Relaxed structures: ReTe2

Films of ReTe2 with (001) faces were cut to different thicknesses. Each has the bulk's composition, and bare surfaces. The in-plane lattice was held at the bulk's, and all atoms relaxed.

ReTe2 (Pa-3), relaxed in PBE (GPAW):
{"group": "Pa-3", "cell": {"a": 6.54}, "sites": [["Re", "4a", 0, 0, 0], ["Te", "8c", 0.1341, 0.6341, 0.8659]]}

The (001) surface of ReTe2 (Pa-3), 6.5 Å film, relaxed in PBE (GPAW):
12
Lattice="6.5401 0 0 0 6.5401 0 0 0 18.0262" pbc="T T F"
Te 2.056 1.148 7.242
Te 5.326 2.123 7.242
Te 1.214 4.418 7.242
Te 4.484 5.393 7.242
Re 3.27 3.269 8.66
Re 0 6.539 8.66
Re 0 3.269 9.366
Re 3.27 6.539 9.366
Te 5.326 1.148 10.784
Te 2.056 2.123 10.784
Te 4.484 4.418 10.784
Te 1.214 5.393 10.784

The (001) surface of ReTe2 (Pa-3), 9.8 Å film, relaxed in PBE (GPAW):
18
Lattice="6.5401 0 0 0 6.5401 0 0 0 21.295" pbc="T T F"
Te 5.442 1.142 6.537
Te 4.368 4.412 6.537
Re 3.594 2.275 8.092
Te 1.046 3.251 8.134
Re 6.217 5.546 8.092
Te 2.224 6.521 8.134
Te 5.428 1.064 9.719
Te 4.382 4.334 9.719
Re 3.27 0 10.647
Re 0 3.27 10.647
Te 2.158 2.206 11.576
Te 1.112 5.476 11.576
Te 4.316 0.019 13.161
Re 0.323 0.995 13.203
Te 5.494 3.289 13.161
Re 2.947 4.265 13.203
Te 2.172 2.128 14.758
Te 1.098 5.398 14.758

The (001) surface of ReTe2 (Pa-3), 13.1 Å film, relaxed in PBE (GPAW):
24
Lattice="6.5401 0 0 0 6.5401 0 0 0 24.5637" pbc="T T F"
Te 5.425 1.582 6.563
Te 4.385 4.852 6.563
Te 2.224 0.457 8.119
Re 3.593 2.748 8.132
Te 1.046 3.727 8.119
Re 6.217 6.018 8.132
Te 5.441 1.524 9.779
Te 4.369 4.794 9.779
Re 3.141 0.574 10.661
Re 0.129 3.844 10.661
Te 2.42 2.925 11.566
Te 0.851 6.195 11.566
Te 5.69 2.925 12.998
Te 4.121 6.195 12.998
Re 6.411 0.574 13.903
Re 3.399 3.844 13.903
Te 2.171 1.524 14.785
Te 1.099 4.794 14.785
Te 5.495 0.457 16.445
Re 0.323 2.748 16.432
Te 4.316 3.727 16.445
Re 2.947 6.018 16.432
Te 2.155 1.582 18.001
Te 1.115 4.852 18.001
